Relaxed structures: Ba2LaTaO6

Hydrostatic pressure was applied to Ba2LaTaO6. The atoms and the lattice relaxed at each pressure.

Ba2LaTaO6 (C2/m), relaxed in r2SCAN+D3(BJ)+SOC:
{"group": "C2/m", "cell": {"a": 10.5, "b": 6.073, "c": 6.155, "beta": 125.17}, "sites": [["Ba", "4i", 0.2479, 0, 0.7413], ["La", "2a", 0, 0, 0], ["O", "4i", 0.2263, 0.5, 0.7988], ["O", "8j", 0.0399, 0.2687, 0.3151], ["Ta", "2d", 0, 0.5, 0.5]]}

Ba2LaTaO6 (C2/m), at 2.5 GPa, relaxed in HSE06:
{"group": "C2/m", "cell": {"a": 10.442, "b": 6.045, "c": 6.121, "beta": 125.13}, "sites": [["Ba", "4i", 0.2479, 0, 0.7406], ["La", "2a", 0, 0, 0], ["O", "4i", 0.2264, 0.5, 0.8009], ["O", "8j", 0.0411, 0.2685, 0.316], ["Ta", "2d", 0, 0.5, 0.5]]}

Ba2LaTaO6 (C2/m), at 2.5 GPa, relaxed in PBEsol:
{"group": "C2/m", "cell": {"a": 10.376, "b": 6.001, "c": 6.107, "beta": 125.11}, "sites": [["Ba", "4i", 0.2477, 0, 0.7396], ["La", "2a", 0, 0, 0], ["O", "4i", 0.2269, 0.5, 0.8062], ["O", "8j", 0.0444, 0.267, 0.3192], ["Ta", "2d", 0, 0.5, 0.5]]}

Ba2LaTaO6 (C2/m), at 2.5 GPa, relaxed in r2SCAN:
{"group": "C2/m", "cell": {"a": 10.467, "b": 6.051, "c": 6.142, "beta": 125.2}, "sites": [["Ba", "4i", 0.2479, 0, 0.7415], ["La", "2a", 0, 0, 0], ["O", "4i", 0.2265, 0.5, 0.8002], ["O", "8j", 0.0406, 0.2684, 0.3158], ["Ta", "2d", 0, 0.5, 0.5]]}

Ba2LaTaO6 (C2/m), at 2.5 GPa, relaxed in r2SCAN+D3(BJ)+SOC:
{"group": "C2/m", "cell": {"a": 10.435, "b": 6.03, "c": 6.129, "beta": 125.22}, "sites": [["Ba", "4i", 0.248, 0, 0.7417], ["La", "2a", 0, 0, 0], ["O", "4i", 0.2266, 0.5, 0.8013], ["O", "8j", 0.0411, 0.2681, 0.3163], ["Ta", "2d", 0, 0.5, 0.5]]}

Ba2LaTaO6 (C2/m), at 5 GPa, relaxed in HSE06:
{"group": "C2/m", "cell": {"a": 10.382, "b": 6.004, "c": 6.097, "beta": 125.18}, "sites": [["Ba", "4i", 0.2479, 0, 0.7409], ["La", "2a", 0, 0, 0], ["O", "4i", 0.2267, 0.5, 0.8032], ["O", "8j", 0.0423, 0.2679, 0.3172], ["Ta", "2d", 0, 0.5, 0.5]]}

Ba2LaTaO6 (C2/m), at 5 GPa, relaxed in PBEsol:
{"group": "C2/m", "cell": {"a": 10.315, "b": 5.959, "c": 6.085, "beta": 125.17}, "sites": [["Ba", "4i", 0.2478, 0, 0.7402], ["La", "2a", 0, 0, 0], ["O", "4i", 0.2271, 0.5, 0.8083], ["O", "8j", 0.0455, 0.2663, 0.3203], ["Ta", "2d", 0, 0.5, 0.5]]}

Ba2LaTaO6 (C2/m), at 5 GPa, relaxed in r2SCAN:
{"group": "C2/m", "cell": {"a": 10.406, "b": 6.01, "c": 6.118, "beta": 125.25}, "sites": [["Ba", "4i", 0.2481, 0, 0.7419], ["La", "2a", 0, 0, 0], ["O", "4i", 0.2268, 0.5, 0.8025], ["O", "8j", 0.0418, 0.2677, 0.3169], ["Ta", "2d", 0, 0.5, 0.5]]}

Ba2LaTaO6 (C2/m), at 5 GPa, relaxed in r2SCAN+D3(BJ)+SOC:
{"group": "C2/m", "cell": {"a": 10.376, "b": 5.989, "c": 6.106, "beta": 125.27}, "sites": [["Ba", "4i", 0.2481, 0, 0.7421], ["La", "2a", 0, 0, 0], ["O", "4i", 0.2268, 0.5, 0.8035], ["O", "8j", 0.0423, 0.2675, 0.3175], ["Ta", "2d", 0, 0.5, 0.5]]}

Ba2LaTaO6 (C2/m), at 10 GPa, relaxed in HSE06:
{"group": "C2/m", "cell": {"a": 10.272, "b": 5.929, "c": 6.057, "beta": 125.27}, "sites": [["Ba", "4i", 0.2482, 0, 0.7417], ["La", "2a", 0, 0, 0], ["O", "4i", 0.2271, 0.5, 0.8072], ["O", "8j", 0.0443, 0.2667, 0.3193], ["Ta", "2d", 0, 0.5, 0.5]]}

Ba2LaTaO6 (C2/m), at 10 GPa, relaxed in PBEsol:
{"group": "C2/m", "cell": {"a": 10.207, "b": 5.879, "c": 6.05, "beta": 125.27}, "sites": [["Ba", "4i", 0.2482, 0, 0.7414], ["La", "2a", 0, 0, 0], ["O", "4i", 0.2275, 0.5, 0.8123], ["O", "8j", 0.0475, 0.265, 0.3225], ["Ta", "2d", 0, 0.5, 0.5]]}

Ba2LaTaO6 (C2/m), at 10 GPa, relaxed in r2SCAN:
{"group": "C2/m", "cell": {"a": 10.297, "b": 5.934, "c": 6.079, "beta": 125.34}, "sites": [["Ba", "4i", 0.2483, 0, 0.7427], ["La", "2a", 0, 0, 0], ["O", "4i", 0.2272, 0.5, 0.8066], ["O", "8j", 0.0438, 0.2666, 0.3191], ["Ta", "2d", 0, 0.5, 0.5]]}

Ba2LaTaO6 (C2/m), at 10 GPa, relaxed in r2SCAN+D3(BJ)+SOC:
{"group": "C2/m", "cell": {"a": 10.268, "b": 5.913, "c": 6.069, "beta": 125.37}, "sites": [["Ba", "4i", 0.2484, 0, 0.743], ["La", "2a", 0, 0, 0], ["O", "4i", 0.2272, 0.5, 0.8075], ["O", "8j", 0.0444, 0.2663, 0.3197], ["Ta", "2d", 0, 0.5, 0.5]]}
